Relaxed structures: CoIrGe2

A uniaxial stress strained CoIrGe2 along [010]. Positive strain is tensile. Indices refer to the conventional cell of the ordered crystal (Pmn21). The atoms and the rest of the lattice relaxed, so that the only stress is the imposed one.

CoIrGe2 (Pmn21), relaxed in HSE06 (doubtful: it relaxed to a cell whose proportions differ from the given one's by over 8%):
{"group": "Pmn2_1", "cell": {"a": 3.128, "b": 5.585, "c": 6.392}, "sites": [["Co", "2a", 0, 0.2475, 0.706], ["Ge", "2a", 0, 0.4494, 0.0605], ["Ge", "2a", 0, 0.9278, 0.4343], ["Ir", "2a", 0, 0.7534, 0.7991]]}

CoIrGe2 (Pmn21), -2% uniaxial strain along [010], relaxed in r2SCAN:
{"group": "Pmn2_1", "cell": {"a": 3.541, "b": 5.287, "c": 6.177}, "sites": [["Co", "2a", 0, 0.251, 0.7112], ["Ge", "2a", 0, 0.4567, 0.0834], ["Ge", "2a", 0, 0.9391, 0.4159], ["Ir", "2a", 0, 0.7556, 0.7895]]}

CoIrGe2 (Pmn21), -2% uniaxial strain along [010], relaxed in PBEsol:
{"group": "Pmn2_1", "cell": {"a": 3.528, "b": 5.284, "c": 6.115}, "sites": [["Co", "2a", 0, 0.2536, 0.7063], ["Ge", "2a", 0, 0.4536, 0.0849], ["Ge", "2a", 0, 0.9343, 0.4146], ["Ir", "2a", 0, 0.7587, 0.7942]]}

CoIrGe2 (Pmn21), -2% uniaxial strain along [010], relaxed in HSE06 (doubtful: it relaxed to a cell whose proportions differ from the given one's by over 8%):
{"group": "Pmn2_1", "cell": {"a": 3.176, "b": 5.474, "c": 6.411}, "sites": [["Co", "2a", 0, 0.2484, 0.7074], ["Ge", "2a", 0, 0.4499, 0.0623], ["Ge", "2a", 0, 0.9287, 0.4334], ["Ir", "2a", 0, 0.7536, 0.7969]]}

CoIrGe2 (Pmn21), -1% uniaxial strain along [010], relaxed in r2SCAN:
{"group": "Pmn2_1", "cell": {"a": 3.507, "b": 5.341, "c": 6.174}, "sites": [["Co", "2a", 0, 0.2512, 0.71], ["Ge", "2a", 0, 0.4546, 0.0812], ["Ge", "2a", 0, 0.938, 0.4175], ["Ir", "2a", 0, 0.7559, 0.7914]]}

CoIrGe2 (Pmn21), -1% uniaxial strain along [010], relaxed in PBEsol:
{"group": "Pmn2_1", "cell": {"a": 3.489, "b": 5.338, "c": 6.119}, "sites": [["Co", "2a", 0, 0.2538, 0.7052], ["Ge", "2a", 0, 0.452, 0.0824], ["Ge", "2a", 0, 0.9336, 0.4166], ["Ir", "2a", 0, 0.7589, 0.7959]]}

CoIrGe2 (Pmn21), -1% uniaxial strain along [010], relaxed in HSE06 (doubtful: it relaxed to a cell whose proportions differ from the given one's by over 8%):
{"group": "Pmn2_1", "cell": {"a": 3.149, "b": 5.529, "c": 6.405}, "sites": [["Co", "2a", 0, 0.2479, 0.7067], ["Ge", "2a", 0, 0.4497, 0.0613], ["Ge", "2a", 0, 0.9281, 0.434], ["Ir", "2a", 0, 0.7535, 0.798]]}

CoIrGe2 (Pmn21), +1% uniaxial strain along [010], relaxed in r2SCAN:
{"group": "Pmn2_1", "cell": {"a": 3.431, "b": 5.449, "c": 6.179}, "sites": [["Co", "2a", 0, 0.2515, 0.7073], ["Ge", "2a", 0, 0.4507, 0.0765], ["Ge", "2a", 0, 0.9359, 0.4211], ["Ir", "2a", 0, 0.7562, 0.7952]]}

CoIrGe2 (Pmn21), +1% uniaxial strain along [010], relaxed in PBEsol:
{"group": "Pmn2_1", "cell": {"a": 3.405, "b": 5.446, "c": 6.139}, "sites": [["Co", "2a", 0, 0.2538, 0.7032], ["Ge", "2a", 0, 0.4498, 0.0772], ["Ge", "2a", 0, 0.9326, 0.4209], ["Ir", "2a", 0, 0.759, 0.7987]]}

CoIrGe2 (Pmn21), +1% uniaxial strain along [010], relaxed in HSE06 (doubtful: it relaxed to a cell whose proportions differ from the given one's by over 8%):
{"group": "Pmn2_1", "cell": {"a": 3.111, "b": 5.641, "c": 6.376}, "sites": [["Co", "2a", 0, 0.2471, 0.7053], ["Ge", "2a", 0, 0.4489, 0.0599], ["Ge", "2a", 0, 0.9277, 0.4346], ["Ir", "2a", 0, 0.7533, 0.8002]]}

CoIrGe2 (Pmn21), +2% uniaxial strain along [010], relaxed in r2SCAN:
{"group": "Pmn2_1", "cell": {"a": 3.39, "b": 5.503, "c": 6.187}, "sites": [["Co", "2a", 0, 0.2517, 0.706], ["Ge", "2a", 0, 0.4493, 0.074], ["Ge", "2a", 0, 0.9351, 0.4231], ["Ir", "2a", 0, 0.7564, 0.7969]]}

CoIrGe2 (Pmn21), +2% uniaxial strain along [010], relaxed in PBEsol:
{"group": "Pmn2_1", "cell": {"a": 3.36, "b": 5.5, "c": 6.155}, "sites": [["Co", "2a", 0, 0.2538, 0.7024], ["Ge", "2a", 0, 0.4495, 0.0746], ["Ge", "2a", 0, 0.9322, 0.4232], ["Ir", "2a", 0, 0.7589, 0.7998]]}

CoIrGe2 (Pmn21), +2% uniaxial strain along [010], relaxed in HSE06 (doubtful: it relaxed to a cell whose proportions differ from the given one's by over 8%):
{"group": "Pmn2_1", "cell": {"a": 3.097, "b": 5.697, "c": 6.357}, "sites": [["Co", "2a", 0, 0.2468, 0.7046], ["Ge", "2a", 0, 0.4485, 0.0595], ["Ge", "2a", 0, 0.9278, 0.4347], ["Ir", "2a", 0, 0.7532, 0.8013]]}

CoIrGe2 (Pmn21), +2% uniaxial strain along [010], other dimensions held, relaxed in r2SCAN:
{"group": "Pmn2_1", "cell": {"a": 3.472, "b": 5.503, "c": 6.173}, "sites": [["Co", "2a", 0, 0.2503, 0.7085], ["Ge", "2a", 0, 0.452, 0.0781], ["Ge", "2a", 0, 0.9384, 0.4196], ["Ir", "2a", 0, 0.7551, 0.7939]]}

CoIrGe2 (Pmn21), +2% uniaxial strain along [010], other dimensions held, relaxed in PBEsol:
{"group": "Pmn2_1", "cell": {"a": 3.45, "b": 5.5, "c": 6.125}, "sites": [["Co", "2a", 0, 0.2531, 0.704], ["Ge", "2a", 0, 0.4506, 0.079], ["Ge", "2a", 0, 0.9349, 0.4191], ["Ir", "2a", 0, 0.7582, 0.7979]]}

CoIrGe2 (Pmn21), +2% uniaxial strain along [010], other dimensions held, relaxed in HSE06 (doubtful: it relaxed to a cell whose proportions differ from the given one's by over 8%):
{"group": "Pmn2_1", "cell": {"a": 3.128, "b": 5.697, "c": 6.391}, "sites": [["Co", "2a", 0, 0.246, 0.7055], ["Ge", "2a", 0, 0.4485, 0.06], ["Ge", "2a", 0, 0.9287, 0.4342], ["Ir", "2a", 0, 0.7522, 0.8003]]}
